Relaxed structures: RhO2

Films of RhO2 with (001) faces were cut to different thicknesses. Each has the bulk's composition, and bare surfaces. The in-plane lattice was held at the bulk's, and all atoms relaxed.

The (001) surface of RhO2 (P42/mnm), 4.7 Å film, relaxed in PBE (VASP):
9
Lattice="4.5278 0 0 0 4.5278 0 0 0 16.1101" pbc="T T F"
O 1.324 1.324 6.476
O 3.204 3.204 6.476
Rh 0 0 6.576
O 3.638 0.889 8.055
Rh 2.264 2.264 8.055
O 0.889 3.638 8.055
Rh 0 0 9.534
O 1.324 1.324 9.634
O 3.204 3.204 9.634

The (001) surface of RhO2 (P42/mnm), 6.2 Å film, relaxed in PBE (VASP):
12
Lattice="4.5278 0 0 0 4.5278 0 0 0 17.6652" pbc="T T F"
O 1.312 1.312 6.437
O 3.216 3.216 6.437
Rh 0 0 6.709
Rh 2.264 2.264 7.848
O 3.629 0.899 8.127
O 0.899 3.629 8.127
O 1.365 1.365 9.538
O 3.162 3.162 9.538
Rh 0 0 9.817
Rh 2.264 2.264 10.956
O 3.576 0.952 11.229
O 0.952 3.576 11.229

The (001) surface of RhO2 (P42/mnm), 7.8 Å film, relaxed in PBE (VASP):
15
Lattice="4.5278 0 0 0 4.5278 0 0 0 19.2202" pbc="T T F"
O 1.325 1.325 6.458
O 3.203 3.203 6.458
Rh 0 0 6.643
Rh 2.264 2.264 7.955
O 3.636 0.892 8.086
O 0.892 3.636 8.086
Rh 0 0 9.61
O 1.388 1.388 9.61
O 3.14 3.14 9.61
O 3.636 0.892 11.134
O 0.892 3.636 11.134
Rh 2.264 2.264 11.265
Rh 0 0 12.577
O 1.325 1.325 12.763
O 3.203 3.203 12.763

The (001) surface of RhO2 (P42/mnm), 9.3 Å film, relaxed in PBE (VASP):
18
Lattice="4.5278 0 0 0 4.5278 0 0 0 20.7753" pbc="T T F"
O 1.321 1.321 6.45
O 3.206 3.206 6.45
Rh 0 0 6.68
Rh 2.264 2.264 7.901
O 3.634 0.894 8.108
O 0.894 3.634 8.108
O 1.382 1.382 9.574
O 3.145 3.145 9.574
Rh 0 0 9.7
Rh 2.264 2.264 11.075
O 3.646 0.882 11.202
O 0.882 3.646 11.202
O 1.37 1.37 12.667
O 3.158 3.158 12.667
Rh 0 0 12.875
Rh 2.264 2.264 14.095
O 3.585 0.943 14.325
O 0.943 3.585 14.325
